Relaxed structures: HfZrGe2O8

One point defect at a time was put into HfZrGe2O8: Ge vacancy (site 1 of 2); H interstitial. The perfect cell has 24 atoms. Its lattice was held, and the atoms relaxed.

A neutral Ge vacancy (site 1 of 2) in HfZrGe2O8 (I-4), 24-atom cell, spin-polarized, relaxed in PBEsol (VASP):
23
Lattice="5.243 -0.0001 3.4334 5.243 0.0001 -3.4334 0 6.8668 0.0001" pbc="T T T"
O 6.97 3.763 -2.049
O 4.256 6.559 -1.777
Zr 2.62 5.138 -1.646
Ge 7.87 5.235 -1.609
O 4.362 3.778 -1.49
O 6.963 6.721 -1.368
O 3.547 1.377 -0.332
O 6.139 1.935 -0.347
O 0.962 5.207 -0.283
O 8.737 4.805 -0.139
Hf 5.272 0 0
Ge 5.258 3.433 0
Hf 10.45 3.433 0
O 8.737 2.062 0.139
O 0.962 1.66 0.283
O 6.139 4.931 0.347
O 3.547 5.49 0.332
O 6.963 0.146 1.368
O 4.362 3.089 1.49
Ge 7.87 1.632 1.609
Zr 2.62 1.729 1.646
O 4.256 0.308 1.777
O 6.97 3.104 2.049

A neutral H interstitial in HfZrGe2O8 (I-4), 24-atom cell, relaxed in PBEsol (VASP):
25
Lattice="5.243 -0.0001 3.4334 5.243 0.0001 -3.4334 0 6.8668 0.0001" pbc="T T T"
O 7.088 3.604 -2.047
O 4.474 6.551 -1.894
Zr 2.734 5.164 -1.752
Ge 2.717 1.747 -1.692
O 4.422 3.776 -1.618
H 5.737 1.779 -1.519
O 7.088 6.644 -1.44
O 6.087 1.814 -0.552
O 8.879 4.876 -0.252
O 1.012 5.362 -0.305
O 3.57 1.348 -0.19
Hf 0.07 3.483 -0.03
Ge 5.244 3.546 0.02
Ge 0.097 6.847 0.014
Hf 5.344 6.786 0.048
O 8.785 2.052 0.206
O 3.675 5.371 0.213
O 6.292 5.018 0.341
O 0.878 1.55 0.393
O 7.039 0.276 1.377
O 4.461 3.037 1.596
Zr 2.793 1.691 1.714
Ge 2.695 5.124 1.695
O 4.489 0.3 1.921
O 7.054 3.24 2.037
